Relaxed structures: HfTiMn4

One point defect at a time was put into HfTiMn4: Hf-on-Ti antisite; Mn-on-Hf antisite. The perfect cell has 24 atoms. Its lattice was held, and the atoms relaxed.

HfTiMn4 (F-43m), spin-polarized, relaxed in r2SCAN (VASP) (doubtful):
{"group": "F-43m", "cell": {"a": 6.905}, "sites": [["Hf", "4a", 0, 0, 0], ["Mn", "16e", 0.125, 0.125, 0.625], ["Ti", "4c", 0.25, 0.25, 0.25]]}

A neutral Hf-on-Ti antisite in HfTiMn4 (F-43m), 24-atom cell, spin-polarized, relaxed in r2SCAN (VASP) (doubtful):
{"group": "P-43m", "cell": {"a": 6.905}, "sites": [["Hf", "1a", 0, 0, 0], ["Hf", "4e", 0.2522, 0.2522, 0.7478], ["Mn", "4e", 0.3748, 0.3748, 0.3748], ["Mn", "12i", 0.1256, 0.1256, 0.3764], ["Ti", "3c", 0, 0.5, 0.5]]}

A neutral Hf-on-Ti antisite in HfTiMn4 (F-43m), 24-atom cell, spin-polarized, relaxed in PBEsol (Quantum ESPRESSO):
{"group": "P-43m", "cell": {"a": 6.769}, "sites": [["Hf", "1a", 0, 0, 0], ["Hf", "4e", 0.2525, 0.2525, 0.7475], ["Mn", "4e", 0.3748, 0.3748, 0.3748], ["Mn", "12i", 0.1265, 0.1265, 0.3772], ["Ti", "3c", 0, 0.5, 0.5]]}

A neutral Mn-on-Hf antisite in HfTiMn4 (F-43m), 24-atom cell, spin-polarized, relaxed in r2SCAN (VASP) (doubtful):
{"group": "P-43m", "cell": {"a": 6.905}, "sites": [["Hf", "3c", 0, 0.5, 0.5], ["Mn", "1a", 0, 0, 0], ["Mn", "4e", 0.3747, 0.3747, 0.6253], ["Mn", "12i", 0.122, 0.122, 0.6309], ["Ti", "4e", 0.2445, 0.2445, 0.2445]]}

A neutral Mn-on-Hf antisite in HfTiMn4 (F-43m), 24-atom cell, spin-polarized, relaxed in PBEsol (Quantum ESPRESSO):
{"group": "P-43m", "cell": {"a": 6.769}, "sites": [["Hf", "3c", 0, 0.5, 0.5], ["Mn", "1a", 0, 0, 0], ["Mn", "4e", 0.3762, 0.3762, 0.6238], ["Mn", "12i", 0.1218, 0.1218, 0.6309], ["Ti", "4e", 0.2415, 0.2415, 0.2415]]}
